Relaxed structures: FeCoAs

In FeCoAs, every Co atom was replaced by Ti, Ni or Ir. Each began in the structure of FeCoAs, and the atoms and the lattice relaxed within its symmetry.

FeCoAs (P-62m), spin-polarized, relaxed in LDA (Quantum ESPRESSO):
{"group": "P-62m", "cell": {"a": 5.848, "c": 3.507}, "sites": [["As", "1a", 0, 0, 0], ["As", "2d", "1/3", "2/3", 0.5], ["Co", "3g", 0, 0.7452, 0.5], ["Fe", "3f", 0, 0.405, 0]]}

FeCoAs (P-62m), spin-polarized, relaxed in TM (VASP):
{"group": "P-62m", "cell": {"a": 5.9, "c": 3.543}, "sites": [["As", "1a", 0, 0, 0], ["As", "2d", "1/3", "2/3", 0.5], ["Co", "3g", 0, 0.7469, 0.5], ["Fe", "3f", 0, 0.4063, 0]]}

FeCoAs (P-62m), spin-polarized, relaxed in rSCAN (VASP) (doubtful):
{"group": "P-62m", "cell": {"a": 6.006, "c": 3.57}, "sites": [["As", "1a", 0, 0, 0], ["As", "2d", "1/3", "2/3", 0.5], ["Co", "3g", 0, 0.7461, 0.5], ["Fe", "3f", 0, 0.4127, 0]]}

FeTiAs (P-62m), spin-polarized, unstable to distortion according to a learned potential, relaxed in PBEsol (VASP):
{"group": "P-62m", "cell": {"a": 6.829, "c": 3.138}, "sites": [["As", "1a", 0, 0, 0], ["As", "2d", "1/3", "2/3", 0.5], ["Fe", "3f", 0, 0.3804, 0], ["Ti", "3g", 0, 0.7231, 0.5]]}

FeTiAs (P-62m), spin-polarized, unstable to distortion according to a learned potential, relaxed in LDA (Quantum ESPRESSO):
{"group": "P-62m", "cell": {"a": 6.804, "c": 3.037}, "sites": [["As", "1a", 0, 0, 0], ["As", "2d", "1/3", "2/3", 0.5], ["Fe", "3f", 0, 0.3748, 0], ["Ti", "3g", 0, 0.7192, 0.5]]}

FeTiAs (P-62m), spin-polarized, unstable to distortion according to a learned potential, relaxed in TM (VASP) (doubtful):
{"group": "P-62m", "cell": {"a": 6.781, "c": 3.257}, "sites": [["As", "1a", 0, 0, 0], ["As", "2d", "1/3", "2/3", 0.5], ["Fe", "3f", 0, 0.382, 0], ["Ti", "3g", 0, 0.7287, 0.5]]}

FeTiAs (P-62m), spin-polarized, unstable to distortion according to a learned potential, relaxed in rSCAN (VASP) (doubtful):
{"group": "P-62m", "cell": {"a": 6.749, "c": 3.437}, "sites": [["As", "1a", 0, 0, 0], ["As", "2d", "1/3", "2/3", 0.5], ["Fe", "3f", 0, 0.3847, 0], ["Ti", "3g", 0, 0.7329, 0.5]]}

FeNiAs (P-62m), spin-polarized, relaxed in LDA (Quantum ESPRESSO):
{"group": "P-62m", "cell": {"a": 5.899, "c": 3.468}, "sites": [["As", "1a", 0, 0, 0], ["As", "2d", "1/3", "2/3", 0.5], ["Fe", "3f", 0, 0.4049, 0], ["Ni", "3g", 0, 0.7453, 0.5]]}

FeNiAs (P-62m), spin-polarized, relaxed in TM (VASP) (doubtful):
{"group": "P-62m", "cell": {"a": 5.957, "c": 3.533}, "sites": [["As", "1a", 0, 0, 0], ["As", "2d", "1/3", "2/3", 0.5], ["Fe", "3f", 0, 0.4122, 0], ["Ni", "3g", 0, 0.7483, 0.5]]}

FeNiAs (P-62m), spin-polarized, relaxed in rSCAN (VASP) (doubtful):
{"group": "P-62m", "cell": {"a": 5.967, "c": 3.726}, "sites": [["As", "1a", 0, 0, 0], ["As", "2d", "1/3", "2/3", 0.5], ["Fe", "3f", 0, 0.4135, 0], ["Ni", "3g", 0, 0.7522, 0.5]]}

FeIrAs (P-62m), spin-polarized, unstable to distortion according to a learned potential, relaxed in PBEsol (VASP):
{"group": "P-62m", "cell": {"a": 6.29, "c": 3.698}, "sites": [["As", "1a", 0, 0, 0], ["As", "2d", "1/3", "2/3", 0.5], ["Fe", "3f", 0, 0.3934, 0], ["Ir", "3g", 0, 0.7354, 0.5]]}

FeIrAs (P-62m), spin-polarized, unstable to distortion according to a learned potential, relaxed in LDA (Quantum ESPRESSO):
{"group": "P-62m", "cell": {"a": 6.261, "c": 3.648}, "sites": [["As", "1a", 0, 0, 0], ["As", "2d", "1/3", "2/3", 0.5], ["Fe", "3f", 0, 0.3928, 0], ["Ir", "3g", 0, 0.7343, 0.5]]}

FeIrAs (P-62m), spin-polarized, unstable to distortion according to a learned potential, relaxed in TM (VASP):
{"group": "P-62m", "cell": {"a": 6.307, "c": 3.67}, "sites": [["As", "1a", 0, 0, 0], ["As", "2d", "1/3", "2/3", 0.5], ["Fe", "3f", 0, 0.3978, 0], ["Ir", "3g", 0, 0.7374, 0.5]]}

FeIrAs (P-62m), spin-polarized, unstable to distortion according to a learned potential, relaxed in rSCAN (VASP) (doubtful):
{"group": "P-62m", "cell": {"a": 6.376, "c": 3.745}, "sites": [["As", "1a", 0, 0, 0], ["As", "2d", "1/3", "2/3", 0.5], ["Fe", "3f", 0, 0.4038, 0], ["Ir", "3g", 0, 0.7388, 0.5]]}

FeIrAs (P-62m), held on the lattice of FeCoAs, spin-polarized, relaxed in PBEsol (VASP):
{"group": "P-62m", "cell": {"a": 5.894, "c": 3.544}, "sites": [["As", "1a", 0, 0, 0], ["As", "2d", "1/3", "2/3", 0.5], ["Fe", "3f", 0, 0.4014, 0], ["Ir", "3g", 0, 0.7383, 0.5]]}

FeIrAs (P-62m), held on the lattice of FeCoAs, spin-polarized, relaxed in LDA (Quantum ESPRESSO):
{"group": "P-62m", "cell": {"a": 5.848, "c": 3.507}, "sites": [["As", "1a", 0, 0, 0], ["As", "2d", "1/3", "2/3", 0.5], ["Fe", "3f", 0, 0.4016, 0], ["Ir", "3g", 0, 0.7382, 0.5]]}

FeIrAs (P-62m), held on the lattice of FeCoAs, spin-polarized, relaxed in TM (VASP):
{"group": "P-62m", "cell": {"a": 5.9, "c": 3.543}, "sites": [["As", "1a", 0, 0, 0], ["As", "2d", "1/3", "2/3", 0.5], ["Fe", "3f", 0, 0.4029, 0], ["Ir", "3g", 0, 0.7392, 0.5]]}

FeIrAs (P-62m), held on the lattice of FeCoAs, spin-polarized, relaxed in rSCAN (VASP):
{"group": "P-62m", "cell": {"a": 6.006, "c": 3.57}, "sites": [["As", "1a", 0, 0, 0], ["As", "2d", "1/3", "2/3", 0.5], ["Fe", "3f", 0, 0.4003, 0], ["Ir", "3g", 0, 0.7373, 0.5]]}
